Relaxed structures: BaSeP2O8

In BaSeP2O8, a fraction x of the P atoms was replaced by As. Every composition used one cell of 12 atoms with 2 of these sites, and the atoms and the lattice relaxed.

BaSeP2O8 (C2/m), relaxed in r2SCAN (VASP):
{"group": "C2/m", "cell": {"a": 8.05, "b": 5.252, "c": 7.892, "beta": 95.6}, "sites": [["Ba", "2a", 0, 0, 0], ["O", "4i", 0.1879, 0.5, 0.1202], ["O", "4i", 0.2437, 0, 0.5505], ["O", "8j", 0.0137, 0.2597, 0.3076], ["P", "4i", 0.1258, 0.5, 0.2946], ["Se", "2c", 0, 0, 0.5]]}

BaSeP2O8 (C2/m), relaxed in PBEsol (Quantum ESPRESSO):
{"group": "C2/m", "cell": {"a": 8.083, "b": 5.254, "c": 7.875, "beta": 95.34}, "sites": [["Ba", "2a", 0, 0, 0], ["O", "4i", 0.1893, 0.5, 0.1172], ["O", "4i", 0.2431, 0, 0.5496], ["O", "8j", 0.0143, 0.2582, 0.3064], ["P", "4i", 0.1272, 0.5, 0.2936], ["Se", "2c", 0, 0, 0.5]]}

BaSeP2O8 (C2/m), relaxed in SG4 (VASP):
{"group": "C2/m", "cell": {"a": 8.107, "b": 5.248, "c": 7.867, "beta": 95.04}, "sites": [["Ba", "2a", 0, 0, 0], ["O", "4i", 0.1908, 0.5, 0.1166], ["O", "4i", 0.2416, 0, 0.5514], ["O", "8j", 0.0168, 0.2582, 0.3065], ["P", "4i", 0.1289, 0.5, 0.2931], ["Se", "2c", 0, 0, 0.5]]}

BaSeP2O8 (C2/m), relaxed in BLYP+D3 (SIESTA):
{"group": "C2/m", "cell": {"a": 7.993, "b": 5.419, "c": 7.956, "beta": 97.58}, "sites": [["Ba", "2a", 0, 0, 0], ["O", "4i", 0.1829, 0.5, 0.1208], ["O", "4i", 0.2417, 0.5, 0.4625], ["O", "8j", 0.0046, 0.2624, 0.7014], ["P", "4i", 0.1146, 0.5, 0.2937], ["Se", "2c", 0, 0, 0.5]]}

BaSeAsPO8 (Cm), unstable to distortion according to a learned potential, relaxed in PBEsol (Quantum ESPRESSO):
{"group": "Cm", "cell": {"a": 8.154, "b": 5.4, "c": 7.906, "beta": 95.01}, "sites": [["As", "2a", 0.3722, 0, 0.7047], ["Ba", "2a", 0.4977, 0.5, 0.0102], ["O", "2a", 0.1906, 0.5, 0.1204], ["O", "2a", 0.2362, 0, 0.5251], ["O", "2a", 0.2501, 0.5, 0.4527], ["O", "2a", 0.3099, 0, 0.9024], ["O", "4b", 0.0118, 0.2641, 0.3049], ["O", "4b", 0.4976, 0.2599, 0.692], ["P", "2a", 0.1247, 0.5, 0.2949], ["Se", "2a", 0.4998, 0.5, 0.4958]]}

BaSeAsPO8 (Cm), unstable to distortion according to a learned potential, relaxed in SG4 (VASP):
{"group": "Cm", "cell": {"a": 8.174, "b": 5.393, "c": 7.899, "beta": 94.67}, "sites": [["As", "2a", 0.3705, 0, 0.7049], ["Ba", "2a", 0.4981, 0.5, 0.0106], ["O", "2a", 0.1925, 0.5, 0.1199], ["O", "2a", 0.2352, 0, 0.5275], ["O", "2a", 0.2516, 0.5, 0.4512], ["O", "2a", 0.3081, 0, 0.9018], ["O", "4b", 0.0143, 0.2641, 0.3051], ["O", "4b", 0.4946, 0.2591, 0.6917], ["P", "2a", 0.1266, 0.5, 0.2945], ["Se", "2a", 0.4996, 0.5, 0.4961]]}

BaSeAsPO8 (Cm), unstable to distortion according to a learned potential, relaxed in HSE06 (VASP):
{"group": "Cm", "cell": {"a": 8.256, "b": 5.367, "c": 7.932, "beta": 94.23}, "sites": [["As", "2a", 0.3685, 0, 0.7039], ["Ba", "2a", 0.4978, 0.5, 0.0119], ["O", "2a", 0.1919, 0.5, 0.1212], ["O", "2a", 0.2294, 0, 0.5353], ["O", "2a", 0.2556, 0.5, 0.4456], ["O", "2a", 0.3062, 0, 0.8978], ["O", "4b", 0.0203, 0.2644, 0.3092], ["O", "4b", 0.4886, 0.2571, 0.6869], ["P", "2a", 0.13, 0.5, 0.2957], ["Se", "2a", 0.0028, 0, 0.4964]]}

BaSeAsPO8 (Cm), unstable to distortion according to a learned potential, relaxed in BLYP+D3 (SIESTA):
{"group": "Cm", "cell": {"a": 8.096, "b": 5.571, "c": 8.029, "beta": 97.03}, "sites": [["As", "2a", 0.3824, 0, 0.7051], ["Ba", "2a", 0.4982, 0.5, 0.011], ["O", "2a", 0.1859, 0.5, 0.1239], ["O", "2a", 0.2371, 0.5, 0.4616], ["O", "2a", 0.2496, 0, 0.5142], ["O", "2a", 0.3191, 0, 0.9015], ["O", "4b", 0.0126, 0.2425, 0.6997], ["O", "4b", 0.4955, 0.2319, 0.2973], ["P", "2a", 0.1138, 0.5, 0.2939], ["Se", "2a", 0.4976, 0.5, 0.4947]]}

BaSeAs2O8 (C2/m), unstable to distortion according to a learned potential, relaxed in PBEsol (Quantum ESPRESSO):
{"group": "C2/m", "cell": {"a": 8.241, "b": 5.53, "c": 7.942, "beta": 94.87}, "sites": [["As", "4i", 0.1259, 0.5, 0.2957], ["Ba", "2a", 0, 0, 0], ["O", "4i", 0.1915, 0.5, 0.0999], ["O", "4i", 0.2412, 0, 0.5248], ["O", "8j", 0.0016, 0.2449, 0.306], ["Se", "2c", 0, 0, 0.5]]}

BaSeAs2O8 (C2/m), unstable to distortion according to a learned potential, relaxed in HSE06 (VASP):
{"group": "C2/m", "cell": {"a": 8.337, "b": 5.498, "c": 7.964, "beta": 94.15}, "sites": [["As", "4i", 0.1303, 0.5, 0.2964], ["Ba", "2a", 0, 0, 0], ["O", "4i", 0.1944, 0.5, 0.1036], ["O", "4i", 0.235, 0, 0.5345], ["O", "8j", 0.011, 0.2472, 0.3106], ["Se", "2c", 0, 0, 0.5]]}

BaSeAs2O8 (C2/m), unstable to distortion according to a learned potential, relaxed in BLYP+D3 (SIESTA):
{"group": "C2/m", "cell": {"a": 8.237, "b": 5.713, "c": 8.088, "beta": 96.66}, "sites": [["As", "4i", 0.117, 0.5, 0.2948], ["Ba", "2a", 0, 0, 0], ["O", "4i", 0.1847, 0.5, 0.1015], ["O", "4i", 0.2472, 0.5, 0.4838], ["O", "8j", 0.0116, 0.248, 0.7013], ["Se", "2c", 0, 0, 0.5]]}
